Computed properties of Ti2HfC2N (I4mm)

Ti2HfC2N was modelled from Ti2VC2N (I4mm; itself made from TiC by substitution) by replacing V by Hf.

Method
PBEsol: plane-wave DFT, gave the structure
PET-OMat-S: machine-learned potential, relaxed for itself

Computing times, on virtual CPUs of a shared Intel Xeon (Granite Rapids) server
Method | k-points | One run
PBEsol | 13×13×13 | 2 min on 1 CPU
r2SCAN | 13×13×13 | 3 min on 1 CPU
PET-OMat-S | n/a | under 1 s on 1 CPU
One run is the wall time to compute the 6-atom cell from scratch, at fixed geometry with those k-points, plus any analysis of its bands, orbitals and charges, which differs between methods.

The formation energy's elemental references include diamond-cubic C. The plasma energy is the unscreened one, from the bands' slopes on the Fermi surface, which was sampled on a fine grid of its own, and not on the k-mesh. It is not the plasmon's energy, which is shifted by transitions between bands. Among metals that have been measured, Drude fits to optical data mostly come within 10% of such values for simple and noble metals. They are up to about 40% lower for transition metals and their compounds, and lower still for strongly correlated ones. The mean over directions is a root mean square. Spin-orbit coupling can matter with Hf: in tests on metals with 5d elements, it lowered the plasma energy by 5% typically and 17% at most. The resistivity is only the part that phonons cause in a perfect, ordered crystal, by the Boltzmann equation with harmonic phonons and no thermal expansion. In tests, half of 39 compounds measured 1.2 to 2 times PBEsol's, in part from their defects. A third measured more, carbides often several times as much, and a few somewhat less. Spin-orbit coupling is left out, and can matter with Hf: in tests with Ta, W, Re, Ir and Pt, leaving it out put the resistivity 4 to 36% low. The mean over directions is the inverse of the mean conductivity, and is near a polycrystal's value.

Structure
The crystal is tetragonal (I4mm). Its primitive cell in POSCAR format:
Ti2HfC2N
1.0
0 -3.1138 0
-3.1138 0 0
1.5569 -1.5569 -6.5308
C N Ti Hf
2 1 2 1
Direct
0.8387 0.1613 0.3225
0.1649 0.8351 0.6701
0.496 0.504 0.008
0.9971 0.0029 0.0058
0.3375 0.6625 0.3251
0.6657 0.3343 0.6686

Properties
Property | Method and value
Formation energy (eV/atom) | PBEsol gives −1.240, PET-OMat-S gives −1.194
Volume per atom (Å³) | PBEsol gives 10.55, PET-OMat-S gives 10.87
Resistivity from phonons at 300 K (mean over directions), in μΩ cm | PBEsol gives 19.4
Drude plasma energy (mean over directions), in eV | PBEsol gives 5.03

It has no band gap in PBEsol.

Stability
At 0 K, PBEsol finds no imaginary vibration in a supercell of 162 atoms.